Relaxed structures: Sr3Zn2Sn2

In Sr3Zn2Sn2, every Zn atom was replaced by Cu, Cd or Hg. Each began in the structure of Sr3Zn2Sn2, and the atoms and the lattice relaxed within its symmetry.

Sr3Zn2Sn2 (Immm), relaxed in PBEsol (VASP):
{"group": "Immm", "cell": {"a": 4.563, "b": 4.814, "c": 19.134}, "sites": [["Sn", "4j", 0, 0.5, 0.1366], ["Sr", "2a", 0, 0, 0], ["Sr", "4j", 0, 0.5, 0.318], ["Zn", "4i", 0, 0, 0.436]]}

Sr3Hg2Sn2 (Immm), held on the lattice of Sr3Zn2Sn2, relaxed in PBEsol (VASP):
{"group": "Immm", "cell": {"a": 4.563, "b": 4.814, "c": 19.133}, "sites": [["Hg", "4i", 0, 0, 0.4305], ["Sn", "4j", 0, 0.5, 0.1479], ["Sr", "2a", 0, 0, 0], ["Sr", "4j", 0, 0.5, 0.3171]]}
